Monoclinic Sc3Ag3Te2Se4 from first principles

Sc3Ag3Te2Se4 was modelled from ScAgTe2 (P-3m1) by replacing 66.7% of the Te by Se in an ordered pattern.

VASP relaxed the cell in r2SCAN, with PBE PAW potentials (Sc_sv, Se, Ag, Te), a 450 eV cutoff, Gaussian smearing of 0.02 eV. That geometry also served for G0W0@r2SCAN (VASP).

Computing times, on virtual CPUs of a shared AMD EPYC server
Method | k-points | One run
r2SCAN (VASP) | 4×4×4 | 3.1 min on 4 CPUs
LAK (VASP) | 4×4×4 | 11 min on 2 CPUs
SCAN+rVV10 (VASP) | 4×4×4 | 2.4 min on 16 CPUs
PBE0 (VASP) | 2×3×3 | 9.2 min on 16 CPUs
HSE06 (VASP) | 2×3×3 | 8.7 min on 16 CPUs
G0W0@r2SCAN (VASP) | 2×2×2 | 27 min on 16 CPUs
evGW0@PBEsol (VASP) | 2×2×2 | 30 min on 16 CPUs
One run is the wall time to compute the 12-atom cell from scratch, at fixed geometry with those k-points, plus any analysis of its bands, orbitals and charges, which differs between methods.

The G0W0@r2SCAN gap is rough, as its basis and k-mesh aren't fully converged. Spin-orbit coupling is left out of the properties listed below, though the crystal holds Te.

The crystal is monoclinic (C2/m). Its primitive cell in extended XYZ format, in Å:
12
Lattice="-0.0075 0.0043 6.7547 0.0009 6.932 0.0046 -6.0029 -3.4668 0.0046" pbc="T T T"
Sc -5.945 -3.358 3.382
Sc -4.005 0.002 3.382
Sc -2.066 3.361 3.382
Ag -5.874 -3.244 0.005
Ag -4.002 -0.001 0.005
Ag -2.129 3.243 0.005
Se -0.006 2.333 1.875
Se -4.024 2.305 1.88
Se -3.986 4.631 4.889
Se -2.001 1.137 4.884
Te -1.981 5.765 1.642
Te -0.026 4.637 5.122

At 0 K, the machine-learned potential PET-MAD-S 1.6+D3(BJ) finds no imaginary vibration at the zone centre. Its r2SCAN energy of mixing from ScAgTe2 and ScAgSe2 in the P-3m1 structure is +7 meV/atom.

Band gap (eV): r2SCAN gives 0.78, G0W0@r2SCAN gives 1.45
Formation energy (eV/atom): r2SCAN gives −1.162
Volume per atom (Å³): r2SCAN gives 23.42
Bulk modulus (GPa): r2SCAN gives 63

In r2SCAN the gap is indirect; the valence edge is mainly Se p, Te p and Ag d; the conduction edge is mainly Sc d. The self-consistent evGW0@PBEsol in the program VASP gives a band gap of 1.58 eV. PBEsol in the program VASP disagrees on the band gap, giving 0.22 eV. PBE0 typically makes a semiconductor's gap 0.5 eV too wide. The hybrid PBE0 in the program VASP disagrees on the band gap, giving 1.92 eV.